CaLaCdCu (F-43m)

CaLaCdCu was modelled from CaLaAgCu (F-43m) by replacing Ag by Cd.

Structure relaxed by r2SCAN in the program VASP. Relaxed separately: PBEsol (VASP) and the machine-learned potential PET-OMAD-S.

Computing times, on virtual CPUs of a shared Intel Xeon server
Method | k-points | One run
r2SCAN (VASP) | 9×9×9 | 3.6 min on 2 CPUs
PBEsol (VASP) | 9×9×9 | 80 s on 1 CPU
HSE06 (VASP) | 8×8×8 | 18 min on 12 CPUs
HSE12 (VASP) | 8×8×8 | 14 min on 12 CPUs
PET-OMAD-S | n/a | under 1 s on 1 CPU
One run is the wall time to compute the 4-atom cell from scratch, at fixed geometry with those k-points, plus any analysis of its bands, orbitals and charges, which differs between methods. HSE06 (VASP) takes its exact exchange from every second k-point along each axis. HSE12 (VASP) takes its exact exchange from every second k-point along each axis.

The thermal expansion is from quasi-harmonic theory to first order, for the perfect crystal. Against 74 measured crystals, r2SCAN's mean coefficient was typically 10% off, and one time in ten 30% or more. PBEsol's was no worse, at 9% and 21%. The phonons were computed in supercells, with k-meshes of their own and a smearing of 0.3 eV. The learned potential's expansion is only a rough guide: typically 10% off PBEsol's, and at times a third or more. A metal's electrons add a small part, which the learned potential leaves out. The heat capacity is that of harmonic phonons and any free electrons at the static lattice, with the work of expansion. Against 65 measured crystals, the heat capacity in r2SCAN or PBEsol was typically 1.5% off, and one time in ten 5% or more.

Cubic, F-43m (No. 216), with a = 7.490 Å
Ca 4a (0, 0, 0)
Cu 4c (1/4, 1/4, 1/4)
Cd 4d (1/4, 1/4, 3/4)
La 4b (0, 0, 1/2)

At 0 K, r2SCAN finds no imaginary vibration at the zone centre.

Property | r2SCAN | PBEsol | PET-OMAD-S
Formation energy (eV/atom) | −0.212 | −0.174 | n/a
Volume per atom (Å³) | 26.26 | 25.20 | 25.29
Mean linear thermal expansion coefficient at 300 K (10⁻⁶/K) | 17.0 | 16.7 | 15.2
Heat capacity at constant pressure at 300 K (J/(K·mol of atoms)) | 25.5 | 25.5 | 24.9

It has no band gap in r2SCAN. It has none in HSE06 or HSE12 either.